Relaxed structures: TiWSi4

In TiWSi4, every Ti atom was replaced by V, Zr or Hf. Each began in the structure of TiWSi4, and the atoms and the lattice relaxed within its symmetry.

ZrWSi4 (F222), relaxed in LDA (VASP):
{"group": "F222", "cell": {"a": 4.791, "b": 8.448, "c": 8.619}, "sites": [["Si", "8f", 0, 0.1514, 0], ["Si", "8i", 0.25, 0.0984, 0.25], ["W", "4d", 0.25, 0.25, 0.75], ["Zr", "4b", 0, 0, 0.5]]}

HfWSi4 (F222), relaxed in LDA (VASP):
{"group": "F222", "cell": {"a": 4.761, "b": 8.402, "c": 8.595}, "sites": [["Hf", "4b", 0, 0, 0.5], ["Si", "8f", 0, 0.1513, 0], ["Si", "8i", 0.25, 0.0976, 0.25], ["W", "4d", 0.25, 0.25, 0.75]]}

VWSi4 (F222), held on the lattice of TiWSi4, relaxed in LDA (VASP):
{"group": "F222", "cell": {"a": 4.629, "b": 8.158, "c": 8.492}, "sites": [["Si", "8f", 0, 0.1548, 0], ["Si", "8i", 0.25, 0.087, 0.25], ["V", "4b", 0, 0, 0.5], ["W", "4d", 0.25, 0.25, 0.75]]}
